Al2Ga2PAsSb2 (Amm2)

Al2Ga2PAsSb2 was modelled from Ga4PAsSb2 (Amm2; itself made from GaP by substitution) by replacing 50% of the Ga by Al in an ordered pattern.

r2SCAN: meta-GGA DFT (our DFT code), gave the structure
HSE06: hybrid DFT (VASP), relaxed for itself
PBEsol: plane-wave DFT (our DFT code), relaxed for itself

Computing times, on virtual CPUs of a shared Intel Xeon server
Method | k-points | One run
r2SCAN (our DFT code) | 6×4×4 | 1.8 min on 1 CPU
r2SCAN (VASP) | 6×4×4 | not given
PBEsol (our DFT code) | 6×4×4 | 51 s on 1 CPU
r2SCAN+D4 (our DFT code) | 6×4×4 | 67 s on 1 CPU
TM (VASP) | 6×4×4 | not given
HSE03 (our DFT code) | 4×2×2 | 92 s on 1 CPU
HSE06 (VASP) | 4×2×2 | not given
One run is the wall time to compute the 8-atom cell from scratch, at fixed geometry with those k-points, plus any analysis of its bands, orbitals and charges, which differs between methods. Semilocal runs correct the energies, forces and stresses of HSE03 (our DFT code) and HSE06 (VASP) for a coarse k-mesh, and a single run's time leaves them out.

Spin-orbit coupling is left out of the properties listed below, though the crystal holds Sb. The formation energy's elemental references include orthorhombic P. The HSE06 k-mesh is coarse, which can put its gap about 0.05 eV off.

Method | Band gap (eV) | Formation energy (eV/atom) | Volume per atom (Å³) | Bulk modulus (GPa)
r2SCAN | 0.53 | −0.357 | 25.19 | n/a
HSE06 | 0.91 | −0.365 | 25.19 | n/a
PBEsol | 0.18 | −0.220 | 24.99 | 63

In r2SCAN the gap is indirect.

At 0 K, r2SCAN finds no imaginary vibration at the zone centre. Its r2SCAN energy of mixing from Ga4PAsSb2 and Al4PAsSb2 in the Amm2 structure is +4 meV/atom.

The crystal is orthorhombic, Amm2 (No. 38), with a = 4.145 Å, b = 8.287 Å, c = 11.734 Å. Its sites are P 2a (0, 0, 0.3756); Ga 4d (0, 0.245, 0.2607); Al 2b (1/2, 0, 0.4859), 2b (1/2, 0, 0.9905); As 2a (0, 0, 0.8753); Sb 4e (1/2, 0.251, 0.1256).